Relaxed structures: Cd3ZnS2Te2

One point defect at a time was put into Cd3ZnS2Te2: Zn vacancy; Cd vacancy (site 1 of 3). The perfect cell has 32 atoms. Its lattice was held, and the atoms relaxed.

Cd3ZnS2Te2 (Pm), relaxed in r2SCAN:
{"group": "Pm", "cell": {"a": 6.1, "b": 4.32, "c": 8.605, "beta": 90.35}, "sites": [["Cd", "1a", 0.0278, 0, 0.518], ["Cd", "1b", 0.47, 0.5, 0.263], ["Cd", "1b", 0.5295, 0.5, 0.7435], ["S", "1a", 0.7609, 0, 0.7497], ["S", "1b", 0.2573, 0.5, 0.515], ["Te", "1a", 0.7613, 0, 0.2468], ["Te", "1b", 0.2213, 0.5, 0.9872], ["Zn", "1a", 0.9719, 0, 0.9769]]}

Cd3ZnS2Te2 (Pm), relaxed in PBEsol:
{"group": "Pm", "cell": {"a": 6.041, "b": 4.279, "c": 8.53, "beta": 90.31}, "sites": [["Cd", "1a", 0.0275, 0, 0.5174], ["Cd", "1b", 0.4701, 0.5, 0.2639], ["Cd", "1b", 0.5293, 0.5, 0.7436], ["S", "1a", 0.7604, 0, 0.7488], ["S", "1b", 0.2568, 0.5, 0.5155], ["Te", "1a", 0.7616, 0, 0.2466], ["Te", "1b", 0.2223, 0.5, 0.9879], ["Zn", "1a", 0.9719, 0, 0.9763]]}

Cd3ZnS2Te2 (Pm), relaxed in r2SCAN+D3(BJ)-ATM:
{"group": "Pm", "cell": {"a": 6.073, "b": 4.302, "c": 8.567, "beta": 90.35}, "sites": [["Cd", "1a", 0.0281, 0, 0.518], ["Cd", "1b", 0.4695, 0.5, 0.2629], ["Cd", "1b", 0.5301, 0.5, 0.7435], ["S", "1a", 0.7607, 0, 0.7495], ["S", "1b", 0.2572, 0.5, 0.5153], ["Te", "1a", 0.7614, 0, 0.2469], ["Te", "1b", 0.2214, 0.5, 0.9869], ["Zn", "1a", 0.9717, 0, 0.977]]}

A neutral Zn vacancy in Cd3ZnS2Te2 (Pm), 32-atom cell, relaxed in r2SCAN (doubtful: the result may have an error that comes from the set-up or the analysis):
31
Lattice="6.0738 0 -8.5861 6.1002 -8.6406 0.0187 -6.1002 -8.6406 -0.0187" pbc="T T T"
Te 1.247 -8.641 -6.65
Te 7.538 -12.97 -6.461
Te 7.531 -8.641 -6.457
Te 7.538 -4.311 -6.461
Cd 3.279 -15.12 -6.377
Cd 3.279 -2.161 -6.377
Cd 3.162 -10.694 -6.318
Cd 3.162 -6.588 -6.318
S -1.567 -10.804 -4.185
S 4.493 -10.783 -4.162
Cd -0.116 -8.641 -4.182
S -1.567 -6.477 -4.185
S 4.493 -6.498 -4.162
Cd 5.904 -12.944 -4.106
Cd 5.904 -4.337 -4.106
Cd 5.956 -8.641 -4.047
Cd 2.819 -15.208 -2.239
Cd 2.819 -2.073 -2.239
S 1.465 -12.967 -2.135
Cd 2.899 -10.809 -2.13
S 1.468 -8.641 -2.133
S 7.521 -8.641 -2.101
Cd 2.899 -6.473 -2.13
S 1.465 -4.314 -2.135
Zn 0.157 -13.015 -0.202
Zn 0.173 -8.641 -0.197
Zn 0.157 -4.266 -0.202
Te -1.251 -15.253 -0.099
Te -1.38 -10.818 -0.109
Te -1.38 -6.464 -0.109
Te -1.251 -2.028 -0.099

A neutral Zn vacancy in Cd3ZnS2Te2 (Pm), 32-atom cell, relaxed in PBEsol (doubtful: the result may have an error that comes from the set-up or the analysis):
31
Lattice="6.0181 0 -8.5137 6.0412 -8.5573 0.0164 -6.0412 -8.5573 -0.0164" pbc="T T T"
Te 1.197 -8.557 -6.648
Te 7.469 -12.846 -6.41
Te 7.457 -8.557 -6.401
Te 7.469 -4.268 -6.41
Cd 3.255 -14.974 -6.331
Cd 3.123 -10.575 -6.258
Cd 3.123 -6.539 -6.258
Cd 3.255 -2.14 -6.331
Cd -0.104 -8.557 -4.166
Cd 5.851 -12.821 -4.077
S -1.552 -10.696 -4.147
S 4.452 -10.676 -4.124
S -1.552 -6.419 -4.147
S 4.452 -6.439 -4.124
Cd 5.851 -4.294 -4.077
Cd 5.91 -8.557 -4.011
Cd 2.791 -15.068 -2.218
Cd 2.791 -2.047 -2.218
S 1.456 -12.843 -2.119
Cd 2.882 -10.702 -2.099
S 1.457 -8.557 -2.125
Cd 2.882 -6.413 -2.099
S 1.456 -4.271 -2.119
S 7.423 -8.557 -2.039
Zn 0.146 -12.91 -0.201
Zn 0.163 -8.557 -0.202
Zn 0.146 -4.205 -0.201
Te -1.206 -15.172 -0.091
Te -1.374 -10.722 -0.101
Te -1.374 -6.393 -0.101
Te -1.206 -1.943 -0.091

A neutral Zn vacancy in Cd3ZnS2Te2 (Pm), 32-atom cell, relaxed in r2SCAN+D3(BJ)-ATM (doubtful: the result may have an error that comes from the set-up or the analysis):
31
Lattice="6.0466 0 -8.548 6.0728 -8.6034 0.0185 -6.0728 -8.6034 -0.0185" pbc="T T T"
Te 1.227 -8.603 -6.643
Cd 3.268 -15.057 -6.354
Te 7.507 -12.914 -6.432
Te 7.494 -8.603 -6.424
Te 7.507 -4.293 -6.432
Cd 3.268 -2.15 -6.354
Cd 3.146 -10.641 -6.292
Cd 3.146 -6.566 -6.292
S -1.561 -10.755 -4.165
Cd -0.112 -8.603 -4.17
S -1.561 -6.452 -4.165
Cd 5.876 -12.888 -4.088
S 4.471 -10.735 -4.143
S 4.471 -6.471 -4.143
Cd 5.876 -4.318 -4.088
Cd 5.93 -8.603 -4.022
Cd 2.802 -15.145 -2.227
Cd 2.802 -2.062 -2.227
S 1.46 -12.912 -2.127
Cd 2.887 -10.762 -2.115
S 1.463 -8.603 -2.127
S 7.475 -8.603 -2.068
Cd 2.887 -6.445 -2.115
S 1.46 -4.295 -2.127
Zn 0.155 -12.967 -0.199
Zn 0.169 -8.603 -0.196
Zn 0.155 -4.24 -0.199
Te -1.232 -15.21 -0.1
Te -1.373 -10.776 -0.11
Te -1.373 -6.431 -0.11
Te -1.232 -1.997 -0.1

A neutral Cd vacancy (site 1 of 3) in Cd3ZnS2Te2 (Pm), 32-atom cell, relaxed in r2SCAN:
31
Lattice="6.0738 0 -8.5861 6.1002 -8.6406 0.0187 -6.1002 -8.6406 -0.0187" pbc="T T T"
Te 7.497 -12.989 -6.466
Te 1.397 -8.612 -6.485
Te 7.525 -8.626 -6.462
Te 7.525 -4.335 -6.462
Cd 3.315 -15.121 -6.436
Cd 3.224 -10.789 -6.326
Cd 3.224 -2.172 -6.326
Cd 3.281 -6.48 -6.215
S -1.585 -10.812 -4.177
S 4.515 -10.79 -4.159
S -1.577 -6.48 -4.218
Cd 5.869 -8.576 -4.097
Cd 5.869 -4.384 -4.097
Cd -0.153 -8.65 -4.039
S 4.486 -6.48 -4.042
Cd -0.153 -4.311 -4.039
Cd 2.886 -15.121 -2.218
S 1.469 -12.969 -2.152
Cd 2.807 -10.751 -2.212
Cd 2.807 -2.21 -2.212
S 1.49 -8.624 -2.135
S 7.569 -8.632 -2.133
S 1.49 -4.337 -2.135
Zn 0.228 -8.653 -0.256
Te 4.653 -6.48 -0.296
Zn 0.228 -4.308 -0.256
Zn 0.154 -17.215 -0.232
Zn 0.154 -13.027 -0.232
Te -1.358 -10.814 -0.11
Te -1.356 -6.48 -0.08
Te -1.358 -2.147 -0.11

A neutral Cd vacancy (site 1 of 3) in Cd3ZnS2Te2 (Pm), 32-atom cell, relaxed in PBEsol:
31
Lattice="6.0181 0 -8.5137 6.0412 -8.5573 0.0164 -6.0412 -8.5573 -0.0164" pbc="T T T"
Cd 3.301 -14.975 -6.387
Te 7.423 -12.872 -6.415
Te 1.381 -8.521 -6.431
Te 7.454 -8.537 -6.408
Te 7.454 -4.299 -6.408
Cd 3.189 -10.681 -6.264
Cd 3.189 -2.155 -6.264
Cd 3.26 -6.418 -6.147
S -1.548 -6.418 -4.182
S -1.564 -10.711 -4.134
S 4.477 -10.682 -4.117
Cd 5.816 -8.485 -4.071
Cd 5.816 -4.351 -4.071
Cd -0.141 -8.574 -4.007
S 4.422 -6.418 -3.967
Cd -0.141 -4.262 -4.007
Cd 2.868 -14.975 -2.201
Cd 2.78 -10.652 -2.188
Cd 2.78 -2.184 -2.188
S 1.457 -12.847 -2.139
S 1.5 -8.522 -2.124
S 7.498 -8.546 -2.122
S 1.5 -4.314 -2.124
Zn 0.227 -8.574 -0.261
Te 4.556 -6.418 -0.342
Zn 0.227 -4.262 -0.261
Zn 0.139 -17.028 -0.234
Zn 0.139 -12.923 -0.234
Te -1.347 -10.712 -0.102
Te -1.343 -6.418 -0.067
Te -1.347 -2.124 -0.102

A neutral Cd vacancy (site 1 of 3) in Cd3ZnS2Te2 (Pm), 32-atom cell, relaxed in r2SCAN+D3(BJ)-ATM:
31
Lattice="6.0466 0 -8.548 6.0728 -8.6034 0.0185 -6.0728 -8.6034 -0.0185" pbc="T T T"
Te 1.384 -8.574 -6.459
Cd 3.306 -15.056 -6.413
Te 7.457 -12.935 -6.441
Te 7.489 -8.588 -6.428
Te 7.489 -4.317 -6.428
Cd 3.211 -10.74 -6.299
Cd 3.211 -2.165 -6.299
Cd 3.265 -6.453 -6.181
S -1.573 -10.762 -4.156
S -1.567 -6.453 -4.2
S 4.5 -10.747 -4.137
Cd 5.835 -8.533 -4.077
Cd 5.835 -4.372 -4.077
Cd -0.143 -8.61 -4.014
S 4.441 -6.453 -3.999
Cd -0.143 -4.295 -4.014
Cd 2.871 -15.056 -2.209
Cd 2.791 -10.698 -2.202
Cd 2.791 -2.207 -2.202
S 1.463 -12.911 -2.145
S 1.509 -8.557 -2.126
S 7.536 -8.598 -2.126
S 1.509 -4.348 -2.126
Zn 0.236 -8.609 -0.258
Te 4.605 -6.453 -0.323
Zn 0.236 -4.296 -0.258
Zn 0.143 -17.134 -0.235
Zn 0.143 -12.978 -0.235
Te -1.348 -10.761 -0.114
Te -1.352 -6.453 -0.075
Te -1.348 -2.144 -0.114
